Relaxed structures: In3Ga2P3As2

One point defect at a time was put into In3Ga2P3As2: Ga-on-P antisite (site 2 of 3); Ga vacancy (next to 4 P); In vacancy (site 2 of 3). The perfect cell has 30 atoms. Its lattice was held, and the atoms relaxed.

A neutral Ga-on-P antisite (site 2 of 3) in In3Ga2P3As2 (Imm2), 30-atom cell, relaxed in LDA:
30
Lattice="4.0463 4.0467 0 8.0926 -4.0467 0 -2.0232 -2.0234 -14.3953" pbc="T T T"
In 2.011 -2.024 -14.328
In 2.036 2.024 -14.328
In 6.069 -2.023 -14.243
P 4.012 -2.066 -12.765
P 8.127 -1.981 -12.765
Ga 0 -2.023 -12.654
Ga 4.046 -4.047 -11.492
Ga 8.107 -3.976 -11.511
Ga 4.031 -0.07 -11.511
P 6.068 -4.014 -10.234
P 2.023 0 -10.206
P 6.071 -0.033 -10.234
In 2.002 -2.045 -8.765
In 2.045 2.045 -8.765
In 6.069 -2.023 -8.715
As 4.024 -2.021 -7.159
As 8.115 -2.026 -7.159
As 4.046 2.023 -7.152
Ga 0.012 -0.002 -5.806
Ga 4.034 0.002 -5.806
Ga 8.093 0 -5.81
As 6.064 -0.001 -4.46
As 10.121 0.001 -4.46
As 2.023 0 -4.443
In 6.069 -2.023 -2.869
In 10.1 -2.017 -2.862
In 6.086 2.017 -2.862
P 4.055 -2.048 -1.375
P 8.084 -1.998 -1.375
P 4.046 2.023 -1.407

A neutral Ga vacancy (next to 4 P) in In3Ga2P3As2 (Imm2), 30-atom cell, relaxed in LDA:
29
Lattice="4.0463 4.0467 0 8.0926 -4.0467 0 -2.0232 -2.0234 -14.3953" pbc="T T T"
In 5.995 -2.008 -14.191
In 2.098 2.008 -14.191
In 2.023 -2.023 -14.08
P 8.093 -2.023 -12.799
P -0.018 -2.093 -12.582
P 4.064 -1.954 -12.582
Ga 4.055 -4.051 -11.535
Ga 8.083 -4.042 -11.535
P 2.069 0.019 -10.425
P 6.023 -0.019 -10.425
P 6.069 -4.047 -10.232
In 2.023 -2.023 -8.955
In 6.054 -1.957 -8.848
In 2.039 1.957 -8.848
As 4.021 -2.024 -7.219
As 8.093 -2.023 -7.206
As 4.071 2.024 -7.219
Ga -0.002 -0.003 -5.832
Ga 4.046 0 -5.832
Ga 8.095 0.003 -5.832
As 2.02 0.007 -4.442
As 6.073 -0.007 -4.442
As 10.116 0 -4.444
In 6.064 -2.029 -2.797
In 2.029 2.029 -2.797
In 6.069 2.023 -2.802
P 4.043 -1.995 -1.301
P 8.093 -2.023 -1.316
P 4.05 1.995 -1.301

A neutral In vacancy (site 2 of 3) in In3Ga2P3As2 (Imm2), 30-atom cell, relaxed in LDA:
29
Lattice="4.0463 4.0467 0 8.0926 -4.0467 0 -2.0232 -2.0234 -14.3953" pbc="T T T"
In 6.071 -2.126 -14.385
In 2.021 -1.92 -14.385
P -0.006 -2.023 -12.839
P 4.046 -2.023 -12.84
P 8.099 -2.024 -12.839
Ga 4.036 -4.055 -11.567
Ga 0 0 -11.554
Ga 4.057 0.008 -11.567
P 6.054 -4.049 -10.253
P 2.038 0.002 -10.253
P 6.069 0 -10.259
In 2.056 -2.028 -8.744
In 6.037 -2.019 -8.744
In 2.023 2.023 -8.718
As 4.046 -2.023 -7.053
As 8.053 -2.044 -7.117
As 4.086 2.044 -7.117
Ga 0 0 -5.665
Ga 3.991 0.049 -5.693
Ga 8.148 -0.049 -5.693
As 6.069 0 -4.373
As 10.136 -0.404 -4.255
As 2.003 0.404 -4.255
In 6.167 -2.162 -2.791
In 5.972 2.162 -2.791
P 8.382 -2.059 -1.562
P 3.757 2.059 -1.562
P 4.046 -2.023 -1.379
In 0 0 -0.027
